Computed properties of La2Co7PtSi2 (C2/m)

La2Co7PtSi2 was derived from LaNi4Si (Cmmm) by replacing Ni by Pt, then replacing 87.5% of the Pt by Co in an ordered pattern.

Structure relaxed by PBEsol in the program VASP. Relaxed separately: the machine-learned potential MACE-MPA-0.

Computing times, on virtual CPUs of a shared Intel Xeon server
Method | k-points | One run
PBEsol (VASP) | 6×6×6 | not given
MACE-MPA-0 | n/a | under 1 s on 1 CPU
PBEsol+DMFT (w2dynamics) | 8×6×6 | 14 min on 16 CPUs
One run is the wall time to compute the 12-atom cell from scratch, at fixed geometry with those k-points, plus any analysis of its bands, orbitals and charges, which differs between methods. DMFT's k-points and times are for primitive cells, which can have fewer atoms, and one run covers its bands and all the iterations of its loop.

Optical values are for the mean permittivity over polarisations, from direct transitions, broadened by 0.1 eV or more, and lack excitons, local fields and phonons. They have a k-mesh of their own (8×8×8), which can leave them a few per cent off. Free electrons have Gaussian fillings of 0.2 eV here, and an assumed damping of 0.1 eV. In tests on known metals, the reflectance of orange or red light was typically 5 points off, but up to 30 in coloured ones such as copper and gold. In tests on known crystals, the index and extinction at 193 nm were typically 0.1 off, and at times 0.6. The density of states is a broadened average over interpolated bands, and can be 20% or more from the value at the Fermi level itself. The spins were started parallel, and another order may lie lower.

The crystal is monoclinic (C2/m). Its primitive cell in extended XYZ format, in Å:
12
Lattice="-5.2046 0.1798 0 2.7401 -4.2044 3.9653 2.4646 4.0246 3.9653" pbc="T T T"
Si -2.668 0.133 1.983
Si 2.668 -0.133 5.948
Co 1.232 2.012 1.983
Co 1.37 -2.102 1.983
Co -1.37 2.102 1.983
Co -0.319 2.832 3.943
Co 2.421 -1.373 3.988
Co 0.319 -2.832 3.988
Co -2.421 1.373 3.943
Pt -1.232 -2.012 1.983
La 0 0 0
La 0 0 3.965

Property | Method and value
Formation energy (eV/atom) | PBEsol gives −0.415, MACE-MPA-0 gives −0.390
Spin moment per atom (μB) | PBEsol gives 0.40
Volume per atom (Å³) | PBEsol gives 14.14, MACE-MPA-0 gives 14.83
Reflectance at 589 nm (%) | PBEsol gives 63.0
Refractive index at 589 nm | PBEsol gives 2.91
Extinction coefficient at 193 nm | PBEsol gives 1.83
Bulk modulus (GPa) | MACE-MPA-0 gives 132
Density of states within 0.4 eV of E_F (states/eV per atom) | PBEsol gives 1.18

It has no band gap in PBEsol, and the states at the Fermi level are mainly Co d. Dynamical mean-field theory (PBEsol+DMFT in w2dynamics; U = 7.3 eV and J = 0.88 eV on Co d; no 4f states) describes the paramagnet at 600 K. Such results depend on U and J. The paramagnet is a Fermi liquid. It has a mass enhancement of 1.8 and no large unscreened d moment.

At 0 K, MACE-MPA-0 finds no imaginary vibration in a supercell of 24 atoms. Its PBEsol energy of mixing from LaPt4Si and LaCo4Si in the Cmmm structure is −44 meV/atom.